Crystal record: Zr4PdPt (P4/mmm)

Zr4PdPt was derived from Zr4PdAu (P4/mmm) by replacing Au by Pt.

We optimised the atoms and lattice with plane-wave r2SCAN, keeping the symmetry. For comparison we relaxed it with the hybrid HSE06, PBEsol and the machine-learned potential PET-OMat-S.

Computing times, on virtual CPUs of a shared AMD EPYC server
Method | k-points | One run
r2SCAN | 11×11×4 | 36 s on 1 CPU
PBEsol | 11×11×4 | 27 s on 1 CPU
r2SCAN+SOC | 11×11×4 | 84 s on 1 CPU
HSE06 | 9×9×3 | 38 s on 4 CPUs
PET-OMat-S | n/a | under 1 s on 1 CPU
One run is the wall time to compute the 6-atom cell from scratch, at fixed geometry with those k-points, plus any analysis of its bands, orbitals and charges, which differs between methods.

HSE06 tends to make a metal's bands too wide and its moments too large, so a GGA is often nearer to measurement. The density of states is a broadened average over interpolated bands, and can be 20% or more from the value at the Fermi level itself.

The crystal is tetragonal (P4/mmm). Its primitive cell in POSCAR format:
Zr4PdPt
1.0
3.3521 0 0
0 3.3521 0
0 0 10.6771
Zr Pd Pt
4 1 1
Direct
0 0 0.3455
0 0 0.6545
0.5 0.5 0.1578
0.5 0.5 0.8422
0 0 0
0.5 0.5 0.5

Property | Method and value
Formation energy (eV/atom) | r2SCAN gives −0.645, HSE06 gives −0.691, PBEsol gives −0.611, PET-OMat-S gives −0.601
Volume per atom (Å³) | r2SCAN gives 20.00, HSE06 gives 19.93, PBEsol gives 19.41, PET-OMat-S gives 20.09
Bulk modulus (GPa) | HSE06 gives 137, PBEsol gives 143, PET-OMat-S gives 126
Density of states at E_F (states/eV per atom) | r2SCAN gives 0.56, HSE06 gives 0.45, PBEsol gives 0.58
Shear modulus (GPa) | HSE06 gives 55, PBEsol gives 56, PET-OMat-S gives 45
Debye temperature from elasticity (K) | HSE06 gives 300, PBEsol gives 303, PET-OMat-S gives 272
Highest phonon at Γ (cm⁻¹) | r2SCAN gives 230, HSE06 gives 235, PBEsol gives 231, PET-OMat-S gives 222

It has no band gap in r2SCAN, and the states at the Fermi level are mainly Zr d. It has none in HSE06 either. The force field EAM disagrees on the shear modulus, giving 27 GPa.

At 0 K, r2SCAN finds no imaginary vibration at the zone centre.